Relaxed structures: MnFe6Pt2Ni

The amount of Co in MnFe6Pt2Ni was varied, by putting it in place of one Fe atom (next to 8 Fe and 4 Ni) in cells of 50, 20 and 10 atoms. In each cell the atoms and the lattice relaxed.

MnFe6Pt2Ni (P4mm), spin-polarized, relaxed in HSE06 (doubtful):
{"group": "P4mm", "cell": {"a": 2.724, "c": 18.185}, "sites": [["Fe", "1a", 0, 0, 0.1068], ["Fe", "1a", 0, 0, 0.2855], ["Fe", "1a", 0, 0, 0.4938], ["Fe", "1a", 0, 0, 0.7001], ["Fe", "1a", 0, 0, 0.9158], ["Fe", "1b", 0.5, 0.5, 0.0138], ["Mn", "1b", 0.5, 0.5, 0.8066], ["Ni", "1b", 0.5, 0.5, 0.1904], ["Pt", "1b", 0.5, 0.5, 0.3889], ["Pt", "1b", 0.5, 0.5, 0.5983]]}

Co substituting for Fe (next to 8 Fe and 4 Ni) in MnFe6Pt2Ni (P4mm), 3.33% Co, spin-polarized, relaxed in PBEsol (doubtful):
{"group": "P4", "cell": {"a": 5.964, "c": 16.7}, "sites": [["Co", "1a", 0, 0, 0.0841], ["Fe", "1a", 0, 0, 0.2787], ["Fe", "1a", 0, 0, 0.5018], ["Fe", "1a", 0, 0, 0.7267], ["Fe", "1a", 0, 0, 0.9042], ["Fe", "1b", 0.5, 0.5, 0.9965], ["Fe", "4d", 0.1004, 0.2996, 0.9966], ["Fe", "4d", 0.1978, 0.6023, 0.9078], ["Fe", "4d", 0.1978, 0.6017, 0.7248], ["Fe", "4d", 0.1987, 0.6013, 0.0876], ["Fe", "4d", 0.2003, 0.5993, 0.5017], ["Fe", "4d", 0.2003, 0.5991, 0.2784], ["Mn", "1b", 0.5, 0.5, 0.8204], ["Mn", "4d", 0.103, 0.3054, 0.8195], ["Ni", "1b", 0.5, 0.5, 0.1787], ["Ni", "4d", 0.0998, 0.2985, 0.18], ["Pt", "1b", 0.5, 0.5, 0.39], ["Pt", "1b", 0.5, 0.5, 0.6153], ["Pt", "4d", 0.1, 0.3, 0.39], ["Pt", "4d", 0.1002, 0.2996, 0.6143]]}

Co substituting for Fe (next to 8 Fe and 4 Ni) in MnFe6Pt2Ni (P4mm), 8.33% Co, spin-polarized, relaxed in PBEsol:
20
Lattice="-2.6559 2.6559 0 -2.6559 -2.6559 0 2.6559 0 16.8003" pbc="T T T"
Co 0 0 1.426
Fe -2.656 0 1.485
Ni -1.328 -1.328 3.028
Ni -1.328 1.328 3.028
Fe -2.656 0 4.675
Fe 0 0 4.669
Pt -1.328 -1.328 6.545
Pt -1.328 1.328 6.545
Fe -2.656 0 8.421
Fe 0 0 8.42
Pt -1.328 -1.328 10.307
Pt -1.328 1.328 10.307
Fe -2.656 0 12.173
Fe 0 0 12.177
Mn -1.328 -1.328 13.785
Mn -1.328 1.328 13.785
Fe -2.656 0 15.241
Fe 0 0 15.256
Fe -1.328 -1.328 16.764
Fe -1.328 1.328 16.764

Co substituting for Fe (next to 8 Fe and 4 Ni) in MnFe6Pt2Ni (P4mm), 16.7% Co, spin-polarized, relaxed in PBEsol:
10
Lattice="2.6601 0 0 0 2.6601 0 0 0 16.7054" pbc="T T T"
Co 0 0 1.43
Ni 1.33 1.33 3.012
Fe 0 0 4.627
Pt 1.33 1.33 6.498
Fe 0 0 8.367
Pt 1.33 1.33 10.252
Fe 0 0 12.11
Mn 1.33 1.33 13.726
Fe 0 0 15.159
Fe 1.33 1.33 16.699

Co substituting for Fe (next to 8 Fe and 4 Ni) in MnFe6Pt2Ni (P4mm), 16.7% Co, spin-polarized, relaxed in HSE06 (doubtful):
10
Lattice="2.7647 0 0 0 2.7647 0 0 0 17.5199" pbc="T T T"
Fe 1.382 1.382 0.346
Co 0 0 1.795
Ni 1.382 1.382 3.329
Fe 0 0 4.906
Pt 1.382 1.382 6.69
Fe 0 0 8.614
Pt 1.382 1.382 10.503
Fe 0 0 12.311
Mn 1.382 1.382 14.206
Fe 0 0 16.138
